Relaxed structures: Hf4GeSi

One point defect at a time was put into Hf4GeSi: Ge-on-Si antisite; Ge vacancy; Hf vacancy. The perfect cell has 24 atoms. Its lattice was held, and the atoms relaxed.

Hf4GeSi (I422), relaxed in PBEsol (GPAW):
{"group": "I422", "cell": {"a": 6.537, "c": 5.212}, "sites": [["Ge", "2a", 0, 0, 0], ["Hf", "8j", 0.156, 0.344, 0.25], ["Si", "2b", 0, 0, 0.5]]}

A neutral Ge-on-Si antisite in Hf4GeSi (I422), 24-atom cell, relaxed in r2SCAN (VASP):
{"group": "I422", "cell": {"a": 9.286, "c": 10.452}, "sites": [["Ge", "2a", 0, 0, 0], ["Ge", "4c", 0, 0.5, 0], ["Ge", "4e", 0, 0, 0.2529], ["Hf", "16k", 0.0944, 0.2511, 0.1264], ["Hf", "16k", 0.0944, 0.2504, 0.6252], ["Si", "2b", 0, 0, 0.5], ["Si", "4d", 0, 0.5, 0.25]]}

A neutral Ge-on-Si antisite in Hf4GeSi (I422), 24-atom cell, relaxed in PBEsol (GPAW):
{"group": "I422", "cell": {"a": 9.244, "c": 10.425}, "sites": [["Ge", "2a", 0, 0, 0], ["Ge", "4c", 0, 0.5, 0], ["Ge", "4e", 0, 0, 0.2525], ["Hf", "16k", 0.0942, 0.2504, 0.6251], ["Hf", "16k", 0.0942, 0.2511, 0.1264], ["Si", "2b", 0, 0, 0.5], ["Si", "4d", 0, 0.5, 0.25]]}

A neutral Ge vacancy in Hf4GeSi (I422), 24-atom cell, relaxed in r2SCAN (VASP):
{"group": "I422", "cell": {"a": 9.286, "c": 10.452}, "sites": [["Ge", "2b", 0, 0, 0.5], ["Ge", "4d", 0, 0.5, 0.25], ["Hf", "16k", 0.0913, 0.2474, 0.8735], ["Hf", "16k", 0.096, 0.2502, 0.3751], ["Si", "4c", 0, 0.5, 0], ["Si", "4e", 0, 0, 0.2494]]}

A neutral Ge vacancy in Hf4GeSi (I422), 24-atom cell, relaxed in PBEsol (GPAW):
{"group": "I422", "cell": {"a": 9.244, "c": 10.425}, "sites": [["Ge", "2b", 0, 0, 0.5], ["Ge", "4d", 0, 0.5, 0.25], ["Hf", "16k", 0.0909, 0.2469, 0.8741], ["Hf", "16k", 0.096, 0.2502, 0.3752], ["Si", "4c", 0, 0.5, 0], ["Si", "4e", 0, 0, 0.2494]]}

A neutral Hf vacancy in Hf4GeSi (I422), 24-atom cell, relaxed in r2SCAN (VASP):
23
Lattice="6.5665 0 5.2262 6.5665 0 -5.2262 0 6.5665 5.2262" pbc="T T T"
Si 6.609 0.009 -2.617
Hf 5.536 2.261 -1.293
Hf 8.824 1.051 -1.226
Ge 6.525 0.002 0.012
Si 3.282 3.242 0.005
Hf 4.203 0.919 1.307
Hf 10.901 1.052 1.307
Hf 7.583 2.218 1.31
Hf 1.024 2.269 1.308
Hf 5.502 4.3 1.303
Ge 3.285 3.241 2.601
Ge 9.838 3.357 2.587
Hf 8.824 1.046 3.848
Hf 4.334 5.541 3.839
Hf 5.545 2.253 3.906
Hf 1.049 4.328 3.935
Hf 7.612 4.332 3.904
Hf 10.896 5.541 3.991
Si 3.292 3.326 5.23
Ge 0.074 6.555 5.252
Hf 5.552 4.307 6.531
Hf 8.822 5.539 6.533
Si 6.525 6.566 7.834

A neutral Hf vacancy in Hf4GeSi (I422), 24-atom cell, relaxed in PBEsol (GPAW):
23
Lattice="6.5365 0 5.2123 6.5365 0 -5.2123 0 6.5365 5.2123" pbc="T T T"
Si 6.578 0.007 -2.609
Hf 5.51 2.252 -1.292
Hf 8.781 1.046 -1.226
Ge 6.494 0.006 0.012
Si 3.27 3.228 0.003
Hf 4.169 0.9 1.303
Hf 10.854 1.049 1.303
Hf 7.552 2.212 1.306
Hf 1.023 2.26 1.305
Hf 5.48 4.284 1.3
Si 6.496 0.002 2.603
Ge 3.274 3.226 2.594
Ge 9.79 3.349 2.577
Hf 8.783 1.045 3.838
Hf 4.314 5.513 3.832
Hf 5.52 2.242 3.898
Hf 1.043 4.305 3.919
Hf 7.573 4.311 3.9
Hf 10.85 5.515 3.981
Si 3.275 3.31 5.216
Ge 0.081 6.522 5.241
Hf 5.528 4.291 6.514
Hf 8.78 5.511 6.515
